Relaxed structures: Sr3Al2Si2

In Sr3Al2Si2, one Al atom in 10 was replaced by Ge, Cd or Sn. All runs used one cell of 35 atoms, in which the atoms and the lattice relaxed.

Sr3Al2Si2 (C2/m), relaxed in r2SCAN:
{"group": "C2/m", "cell": {"a": 6.418, "b": 19.191, "c": 4.205, "beta": 130.89}, "sites": [["Al", "4g", 0, 0.4332, 0], ["Si", "4h", 0, 0.3612, 0.5], ["Sr", "2a", 0, 0, 0], ["Sr", "4h", 0, 0.1848, 0.5]]}

Sr3Al2Si2 (C2/m), relaxed in PBEsol:
{"group": "C2/m", "cell": {"a": 6.324, "b": 19.088, "c": 4.173, "beta": 131.25}, "sites": [["Al", "4g", 0, 0.4329, 0], ["Si", "4h", 0, 0.3605, 0.5], ["Sr", "2a", 0, 0, 0], ["Sr", "4h", 0, 0.1855, 0.5]]}

Sr3Al2Si2 (C2/m), relaxed in HSE06:
{"group": "C2/m", "cell": {"a": 6.412, "b": 19.173, "c": 4.196, "beta": 130.83}, "sites": [["Al", "4g", 0, 0.4333, 0], ["Si", "4h", 0, 0.3613, 0.5], ["Sr", "2a", 0, 0, 0], ["Sr", "4h", 0, 0.1847, 0.5]]}

Ge substituting for Al in Sr3Al2Si2 (C2/m), 1 in 10, relaxed in r2SCAN:
35
Lattice="8.3779 -4.844 0 4.1896 9.6891 0 6.2837 2.4226 9.5727" pbc="T T T"
Sr 4.189 4.845 0.009
Al 6.283 -2.422 1.295
Al 2.101 2.421 1.282
Al 6.285 2.399 1.281
Al 10.471 2.447 1.281
Al 6.278 7.268 1.282
Si 8.377 -2.422 2.638
Si 8.38 7.267 2.638
Si 4.187 2.428 2.672
Si 8.378 2.423 2.671
Si 12.569 2.418 2.672
Sr 6.284 0.012 3.549
Sr 10.479 0.011 3.536
Sr 6.278 4.835 3.536
Sr 10.472 4.833 3.549
Sr 6.284 9.689 3.541
Sr 8.378 2.423 6.032
Sr 8.383 7.274 6.026
Sr 12.563 7.26 6.026
Sr 12.563 -2.397 6.065
Sr 12.571 2.398 6.065
Si 10.482 -0.001 6.914
Si 6.275 4.846 6.914
Si 10.46 4.841 6.901
Si 14.662 4.845 6.901
Si 10.486 9.694 6.901
Ge 12.567 0.001 8.324
Al 8.376 4.843 8.299
Al 16.757 4.827 8.293
Al 12.566 4.864 8.293
Al 12.57 9.691 8.299
Sr 14.634 -2.401 9.548
Sr 10.5 2.402 9.548
Sr 14.638 2.405 9.549
Sr 14.686 7.286 9.549

Ge substituting for Al in Sr3Al2Si2 (C2/m), 1 in 10, relaxed in PBEsol:
35
Lattice="8.3152 -4.751 0 4.1602 9.5066 0 6.2377 2.3778 9.5128" pbc="T T T"
Sr 4.159 4.754 0.01
Al 6.237 -2.375 1.284
Al 2.087 2.372 1.277
Al 6.239 2.36 1.277
Al 10.394 2.396 1.277
Al 6.232 7.135 1.277
Si 8.315 -2.373 2.635
Si 8.318 7.13 2.635
Si 4.158 2.382 2.669
Si 8.317 2.378 2.665
Si 12.476 2.375 2.669
Sr 6.237 0.01 3.536
Sr 10.402 0.009 3.527
Sr 6.232 4.747 3.527
Sr 10.396 4.746 3.536
Sr 6.239 9.507 3.531
Sr 12.471 -2.354 6.015
Sr 8.317 2.378 5.984
Sr 12.478 2.36 6.015
Sr 8.323 7.137 5.976
Sr 12.471 7.126 5.976
Si 10.386 4.751 6.845
Si 14.554 4.756 6.848
Si 10.408 9.512 6.845
Si 10.407 0.001 6.861
Si 6.227 4.755 6.861
Al 16.634 4.736 8.239
Al 8.315 4.755 8.242
Al 12.475 4.776 8.239
Al 12.479 9.508 8.242
Ge 12.474 0.003 8.267
Sr 14.528 -2.358 9.487
Sr 10.421 2.363 9.487
Sr 14.532 2.362 9.491
Sr 14.577 7.15 9.491

Ge substituting for Al in Sr3Al2Si2 (C2/m), 1 in 10, relaxed in HSE06:
35
Lattice="8.3602 -4.8432 0 4.1801 9.6864 0 6.2702 2.4216 9.5682" pbc="T T T"
Sr 4.18 4.843 0.011
Al 6.27 -2.422 1.291
Al 2.097 2.422 1.279
Al 6.271 2.394 1.278
Al 10.449 2.449 1.278
Al 6.263 7.265 1.279
Si 8.359 -2.422 2.633
Si 8.361 7.266 2.633
Si 4.178 2.427 2.671
Si 8.36 2.422 2.671
Si 12.542 2.416 2.671
Sr 6.272 0.012 3.546
Sr 10.457 0.012 3.532
Sr 6.263 4.831 3.532
Sr 10.449 4.831 3.546
Sr 6.27 9.686 3.537
Sr 8.36 2.422 6.031
Sr 8.365 7.273 6.025
Sr 12.535 7.257 6.025
Sr 12.536 -2.4 6.063
Sr 12.544 2.4 6.063
Si 10.46 -0.001 6.914
Si 6.26 4.845 6.914
Si 10.437 4.839 6.898
Si 14.63 4.843 6.898
Si 10.464 9.691 6.898
Ge 12.54 0 8.32
Al 8.358 4.842 8.298
Al 16.722 4.823 8.293
Al 12.539 4.863 8.293
Al 12.543 9.688 8.298
Sr 14.603 -2.4 9.544
Sr 10.477 2.4 9.544
Sr 14.608 2.405 9.545
Sr 14.653 7.281 9.545

Cd substituting for Al in Sr3Al2Si2 (C2/m), 1 in 10, relaxed in r2SCAN:
35
Lattice="8.4614 -4.8415 0 4.232 9.6853 0 6.3467 2.4219 9.6235" pbc="T T T"
Sr 8.465 -4.83 0.012
Sr 4.227 -0.011 0.012
Sr 8.479 -0.006 0.005
Sr 8.446 4.851 0.005
Al 6.346 -2.421 1.343
Al 2.116 2.427 1.278
Al 6.347 2.421 1.278
Al 10.577 2.423 1.278
Al 6.347 7.259 1.278
Si 8.462 2.422 2.649
Si 8.474 -2.432 2.691
Si 4.236 2.415 2.655
Si 12.689 2.43 2.655
Si 8.45 7.277 2.691
Sr 6.353 0.01 3.566
Sr 10.565 -0.002 3.553
Sr 6.359 4.846 3.553
Sr 10.571 4.834 3.566
Sr 6.348 9.685 3.565
Sr 12.688 -2.39 6.069
Sr 8.462 2.422 6.054
Sr 12.698 2.393 6.069
Sr 8.464 7.266 6.069
Sr 12.692 7.264 6.069
Si 10.49 0.005 6.886
Si 6.435 4.839 6.886
Si 10.599 4.837 6.979
Si 14.809 4.844 6.971
Si 10.557 9.692 6.979
Al 8.481 4.839 8.324
Al 12.704 4.83 8.339
Al 16.914 4.858 8.339
Al 12.675 9.691 8.324
Cd 12.693 0.001 8.368
Sr 10.578 7.265 9.622

Cd substituting for Al in Sr3Al2Si2 (C2/m), 1 in 10, relaxed in PBEsol:
35
Lattice="8.3927 -4.7415 0 4.196 9.4823 0 6.2943 2.3704 9.5781" pbc="T T T"
Sr 8.397 -4.729 0.01
Sr 4.192 -0.012 0.01
Sr 8.409 -0.007 0.004
Sr 4.196 4.741 -0.001
Sr 8.376 4.748 0.004
Al 6.294 -2.371 1.336
Al 2.098 2.376 1.277
Al 6.295 2.366 1.278
Al 10.49 2.374 1.278
Al 6.295 7.107 1.277
Si 8.404 -2.383 2.689
Si 4.199 2.363 2.656
Si 8.392 2.37 2.652
Si 12.586 2.377 2.656
Si 8.381 7.124 2.689
Sr 10.479 -0.002 3.55
Sr 6.306 4.742 3.55
Sr 6.303 0.007 3.565
Sr 10.482 4.733 3.565
Sr 6.294 9.482 3.561
Sr 12.583 -2.346 6.024
Sr 12.594 2.345 6.024
Sr 8.392 2.37 6.015
Sr 8.395 7.115 6.028
Sr 12.586 7.108 6.028
Si 10.412 0.004 6.846
Si 6.373 4.737 6.846
Si 10.509 4.736 6.932
Si 14.687 4.741 6.924
Si 10.472 9.487 6.932
Cd 12.589 0 8.321
Al 8.409 4.739 8.28
Al 12.598 4.731 8.295
Al 16.775 4.751 8.295
Al 12.572 9.484 8.28

Cd substituting for Al in Sr3Al2Si2 (C2/m), 1 in 10, relaxed in HSE06:
35
Lattice="8.4457 -4.8441 0 4.2247 9.6915 0 6.3352 2.4237 9.616" pbc="T T T"
Sr 8.453 -4.836 0.017
Sr 4.216 -0.007 0.017
Sr 8.466 0 0.008
Sr 8.428 4.848 0.008
Al 6.334 -2.422 1.343
Al 2.11 2.433 1.273
Al 6.335 2.424 1.274
Al 10.559 2.424 1.274
Al 6.338 7.259 1.273
Si 4.228 2.415 2.649
Si 8.447 2.424 2.643
Si 12.666 2.433 2.649
Si 8.459 -2.434 2.689
Si 8.435 7.282 2.689
Sr 10.545 -0.002 3.547
Sr 6.348 4.85 3.547
Sr 6.344 0.01 3.559
Sr 10.55 4.838 3.559
Sr 6.336 9.692 3.557
Sr 12.665 -2.399 6.062
Sr 8.447 2.424 6.053
Sr 12.675 2.403 6.062
Sr 8.448 7.271 6.069
Sr 12.67 7.269 6.069
Si 10.468 0.006 6.877
Si 6.426 4.842 6.877
Si 10.579 4.841 6.977
Si 14.782 4.848 6.97
Si 10.539 9.698 6.977
Al 8.465 4.844 8.321
Al 12.68 4.834 8.336
Al 16.884 4.861 8.336
Al 12.654 9.696 8.321
Cd 12.67 0.002 8.358
Sr 10.559 7.27 9.614

Sn substituting for Al in Sr3Al2Si2 (C2/m), 1 in 10, relaxed in r2SCAN:
35
Lattice="8.4166 -4.8586 0 4.2093 9.7189 0 6.3129 2.4302 9.625" pbc="T T T"
Sr 4.215 0.01 0.003
Sr 8.412 0.014 0.002
Sr 8.422 4.847 0.002
Sr 4.209 4.86 0.009
Sr 12.619 4.851 0.003
Al 2.098 2.426 1.281
Al 6.312 2.407 1.285
Al 10.523 2.453 1.285
Al 6.32 7.293 1.281
Al 6.313 -2.429 1.424
Si 8.432 -2.433 2.695
Si 4.203 2.431 2.669
Si 8.417 2.43 2.672
Si 12.632 2.43 2.669
Si 8.402 7.293 2.695
Sr 10.525 0.009 3.537
Sr 6.309 4.851 3.537
Sr 6.321 0.035 3.588
Sr 10.513 4.826 3.588
Sr 6.314 9.719 3.558
Sr 12.613 -2.436 6.058
Sr 8.417 2.43 6.055
Sr 12.638 2.438 6.058
Sr 8.436 7.31 6.067
Sr 12.608 7.269 6.067
Si 10.435 -0.005 6.851
Si 6.399 4.866 6.851
Si 10.522 4.852 6.955
Si 14.73 4.86 6.954
Si 10.522 9.728 6.955
Al 8.423 4.858 8.333
Al 12.628 4.858 8.343
Al 16.833 4.863 8.343
Al 12.621 9.722 8.333
Sn 12.625 0.001 8.369

Sn substituting for Al in Sr3Al2Si2 (C2/m), 1 in 10, relaxed in PBEsol:
35
Lattice="8.3521 -4.7644 0 4.1787 9.5334 0 6.2654 2.3845 9.5647" pbc="T T T"
Sr 4.18 0.013 0.002
Sr 8.352 0.014 0.004
Sr 4.178 4.767 0.009
Sr 8.355 4.756 0.004
Sr 4.175 9.521 0.002
Al 2.082 2.378 1.278
Al 6.264 2.364 1.281
Al 10.443 2.406 1.281
Al 6.273 7.156 1.278
Al 6.264 -2.382 1.412
Si 8.37 -2.383 2.693
Si 4.172 2.383 2.663
Si 8.354 2.385 2.666
Si 12.536 2.387 2.663
Si 8.337 7.153 2.693
Sr 10.446 0.009 3.525
Sr 6.261 4.761 3.525
Sr 6.267 9.534 3.548
Sr 6.273 0.032 3.575
Sr 10.434 4.738 3.575
Sr 12.518 -2.39 6.006
Sr 8.354 2.385 6.007
Sr 12.541 2.395 6.006
Sr 12.512 7.132 6.019
Sr 8.374 7.172 6.019
Si 10.361 -0.004 6.796
Si 6.346 4.774 6.796
Si 10.442 4.759 6.899
Si 14.619 4.769 6.9
Si 10.444 9.545 6.899
Sn 12.53 0.003 8.313
Al 8.356 4.768 8.278
Al 12.532 4.765 8.287
Al 16.706 4.774 8.287
Al 12.53 9.536 8.278

Sn substituting for Al in Sr3Al2Si2 (C2/m), 1 in 10, relaxed in HSE06:
35
Lattice="8.3982 -4.8573 0 4.1996 9.7157 0 6.2989 2.4292 9.619" pbc="T T T"
Sr 4.206 0.01 0.003
Sr 8.394 0.015 0.001
Sr 8.403 4.843 0.001
Sr 12.591 4.849 0.003
Sr 4.199 4.858 0.011
Al 2.093 2.425 1.278
Al 6.297 2.403 1.282
Al 10.5 2.456 1.282
Al 6.306 7.291 1.278
Al 6.299 -2.429 1.418
Si 8.414 -2.433 2.69
Si 4.193 2.43 2.667
Si 8.399 2.429 2.67
Si 12.604 2.428 2.667
Si 8.383 7.292 2.69
Sr 10.502 0.01 3.533
Sr 6.295 4.848 3.533
Sr 6.308 0.035 3.584
Sr 10.489 4.824 3.584
Sr 6.299 9.716 3.554
Sr 12.585 -2.438 6.055
Sr 8.399 2.429 6.053
Sr 12.61 2.439 6.055
Sr 8.416 7.309 6.066
Sr 12.58 7.265 6.066
Si 10.414 -0.006 6.85
Si 6.383 4.864 6.85
Si 10.497 4.85 6.952
Si 14.697 4.858 6.951
Si 10.5 9.725 6.952
Al 8.403 4.855 8.331
Al 12.599 4.856 8.341
Al 16.796 4.861 8.341
Al 12.594 9.719 8.331
Sn 12.598 0.001 8.364
